Trigonal CdMnTe2 from first principles

This crystal was derived from CdMnSe2 (C2/m; itself made from MnS by substitution) by replacing Se by Te.

Method
Structure relaxed by PBE in the program VASP. Also run on that structure: RPBE (Quantum ESPRESSO). Relaxed separately: the machine-learned potential MACE-MPA-0.

Computing times, on virtual CPUs of a shared server
Method | k-points | One run
PBE (VASP) | 9×9×9 | not given
RPBE (Quantum ESPRESSO) | 9×9×9 | 4.6 min on 16 CPUs
MACE-MPA-0 | n/a | under 1 s on 1 CPU
One run is the wall time to compute the 8-atom cell from scratch, at fixed geometry with those k-points, plus any analysis of its bands, orbitals and charges, which differs between methods.

The density of states is a broadened average over interpolated bands, and can be 20% or more from the value at the Fermi level itself. The formation energy's elemental references include antiferromagnetic fcc Mn. Bulk CdMnTe2 was computed with one antiparallel order, which can lower its symmetry. At its relaxed geometry under PBE, the parallel order ends about 45 meV per magnetic atom higher, and no other order was tried.

Properties
Method | Formation energy (eV/atom) | Volume per atom (Å³) | Bulk modulus (GPa) | Density of states within 0.4 eV of E_F (states/eV per atom)
PBE | −0.177 | 26.46 | n/a | 0.39
MACE-MPA-0 | −0.226 | 26.75 | 47 | n/a
RPBE | n/a | n/a | n/a | 0.35

It has no band gap in PBE, and the states at the Fermi level are mainly Te p and Mn d.

Experiment
A sample of this composition has been made, with a cell that fits F-43m (Soares, 2023).

Stability
At 0 K, MACE-MPA-0 finds no imaginary vibration in a supercell of 32 atoms.

Structure
data_CdMnTe2
_symmetry_space_group_name_H-M 'R-3m'
_symmetry_Int_Tables_number 166
_cell_length_a 4.172
_cell_length_b 4.172
_cell_length_c 21.065
_cell_angle_alpha 90
_cell_angle_beta 90
_cell_angle_gamma 120
loop_
_atom_site_label
_atom_site_fract_x
_atom_site_fract_y
_atom_site_fract_z
Mn1 0 0 0.5
Te1 0 0 0.2421
Cd1 0 0 0